Relaxed structures: CeIrAl4Ga2

Shear strain was applied to CeIrAl4Ga2 between [110] and [001]. The strain is the decrease of the right angle between them, in hundredths of a radian. Only the atoms relaxed in the strained cells.

CeIrAl4Ga2 (P4/mmm), relaxed in r2SCAN (our DFT code):
{"group": "P4/mmm", "cell": {"a": 4.221, "c": 8.201}, "sites": [["Al", "4i", 0, 0.5, 0.3333], ["Ce", "1a", 0, 0, 0], ["Ga", "2h", 0.5, 0.5, 0.1449], ["Ir", "1b", 0, 0, 0.5]]}

CeIrAl4Ga2 (P4/mmm), relaxed in vdW-DF2 (VASP):
{"group": "P4/mmm", "cell": {"a": 4.339, "c": 8.41}, "sites": [["Al", "4i", 0, 0.5, 0.334], ["Ce", "1a", 0, 0, 0], ["Ga", "2h", 0.5, 0.5, 0.1472], ["Ir", "1b", 0, 0, 0.5]]}

CeIrAl4Ga2 (P4/mmm), relaxed in HSE06 (our DFT code):
{"group": "P4/mmm", "cell": {"a": 4.223, "c": 8.174}, "sites": [["Al", "4i", 0, 0.5, 0.334], ["Ce", "1a", 0, 0, 0], ["Ga", "2h", 0.5, 0.5, 0.1453], ["Ir", "1b", 0, 0, 0.5]]}

CeIrAl4Ga2 (P4/mmm), +2.25% shear strain between [110] and [001], relaxed in r2SCAN (our DFT code):
{"group": "C2/m", "cell": {"a": 5.969, "b": 5.969, "c": 8.203, "beta": 91.29}, "sites": [["Al", "8j", 0.2496, 0.2473, 0.3333], ["Ce", "2a", 0, 0, 0], ["Ga", "4i", 0.0001, 0.5, 0.8551], ["Ir", "2c", 0, 0, 0.5]]}

CeIrAl4Ga2 (P4/mmm), +2.25% shear strain between [110] and [001], relaxed in PBEsol (our DFT code):
{"group": "C2/m", "cell": {"a": 5.942, "b": 5.942, "c": 8.174, "beta": 91.29}, "sites": [["Al", "8j", 0.2497, 0.2472, 0.3319], ["Ce", "2a", 0, 0, 0], ["Ga", "4i", 0.0002, 0.5, 0.8557], ["Ir", "2c", 0, 0, 0.5]]}

CeIrAl4Ga2 (P4/mmm), +2.25% shear strain between [110] and [001], relaxed in vdW-DF2 (VASP):
{"group": "C2/m", "cell": {"a": 6.137, "b": 6.136, "c": 8.41, "beta": 91.29}, "sites": [["Al", "8j", 0.2496, 0.2468, 0.334], ["Ce", "2a", 0, 0, 0], ["Ga", "4i", 0.001, 0.5, 0.1472], ["Ir", "2c", 0, 0, 0.5]]}

CeIrAl4Ga2 (P4/mmm), +2.25% shear strain between [110] and [001], relaxed in HSE06 (our DFT code):
{"group": "C2/m", "cell": {"a": 5.972, "b": 5.972, "c": 8.175, "beta": 91.29}, "sites": [["Al", "8j", 0.2497, 0.2473, 0.334], ["Ce", "2a", 0, 0, 0], ["Ga", "4i", 0.0001, 0.5, 0.8547], ["Ir", "2c", 0, 0, 0.5]]}

CeIrAl4Ga2 (P4/mmm), +4.5% shear strain between [110] and [001], relaxed in r2SCAN (our DFT code):
{"group": "C2/m", "cell": {"a": 5.97, "b": 5.969, "c": 8.204, "beta": 92.58}, "sites": [["Al", "8j", 0.2493, 0.2447, 0.3334], ["Ce", "2a", 0, 0, 0], ["Ga", "4i", 0.0001, 0.5, 0.8551], ["Ir", "2c", 0, 0, 0.5]]}

CeIrAl4Ga2 (P4/mmm), +4.5% shear strain between [110] and [001], relaxed in PBEsol (our DFT code):
{"group": "C2/m", "cell": {"a": 5.943, "b": 5.942, "c": 8.176, "beta": 92.58}, "sites": [["Al", "8j", 0.2495, 0.2445, 0.3321], ["Ce", "2a", 0, 0, 0], ["Ga", "4i", 0.0002, 0.5, 0.8557], ["Ir", "2c", 0, 0, 0.5]]}

CeIrAl4Ga2 (P4/mmm), +4.5% shear strain between [110] and [001], relaxed in vdW-DF2 (VASP):
{"group": "C2/m", "cell": {"a": 6.138, "b": 6.136, "c": 8.412, "beta": 92.58}, "sites": [["Al", "8j", 0.2491, 0.2437, 0.3341], ["Ce", "2a", 0, 0, 0], ["Ga", "4i", 0.0019, 0.5, 0.1473], ["Ir", "2c", 0, 0, 0.5]]}

CeIrAl4Ga2 (P4/mmm), +4.5% shear strain between [110] and [001], relaxed in HSE06 (our DFT code):
{"group": "C2/m", "cell": {"a": 5.974, "b": 5.972, "c": 8.177, "beta": 92.58}, "sites": [["Al", "8j", 0.2494, 0.2447, 0.3341], ["Ce", "2a", 0, 0, 0], ["Ga", "4i", 0.0002, 0.5, 0.8547], ["Ir", "2c", 0, 0, 0.5]]}

CeIrAl4Ga2 (P4/mmm), +6.75% shear strain between [110] and [001], relaxed in r2SCAN (our DFT code):
{"group": "C2/m", "cell": {"a": 5.972, "b": 5.969, "c": 8.207, "beta": 93.87}, "sites": [["Al", "8j", 0.2489, 0.242, 0.3336], ["Ce", "2a", 0, 0, 0], ["Ga", "4i", 0.0001, 0.5, 0.855], ["Ir", "2c", 0, 0, 0.5]]}

CeIrAl4Ga2 (P4/mmm), +6.75% shear strain between [110] and [001], relaxed in PBEsol (our DFT code):
{"group": "C2/m", "cell": {"a": 5.945, "b": 5.942, "c": 8.179, "beta": 93.87}, "sites": [["Al", "8j", 0.2492, 0.2417, 0.3323], ["Ce", "2a", 0, 0, 0], ["Ga", "4i", 0.0002, 0.5, 0.8557], ["Ir", "2c", 0, 0, 0.5]]}

CeIrAl4Ga2 (P4/mmm), +6.75% shear strain between [110] and [001], relaxed in vdW-DF2 (VASP):
{"group": "C2/m", "cell": {"a": 6.14, "b": 6.136, "c": 8.414, "beta": 93.87}, "sites": [["Al", "8j", 0.2486, 0.2406, 0.3344], ["Ce", "2a", 0, 0, 0], ["Ga", "4i", 0.0029, 0.5, 0.1474], ["Ir", "2c", 0, 0, 0.5]]}

CeIrAl4Ga2 (P4/mmm), +6.75% shear strain between [110] and [001], relaxed in HSE06 (our DFT code):
{"group": "C2/m", "cell": {"a": 5.975, "b": 5.972, "c": 8.179, "beta": 93.87}, "sites": [["Al", "8j", 0.2492, 0.242, 0.3343], ["Ce", "2a", 0, 0, 0], ["Ga", "4i", 0.0002, 0.5, 0.8547], ["Ir", "2c", 0, 0, 0.5]]}
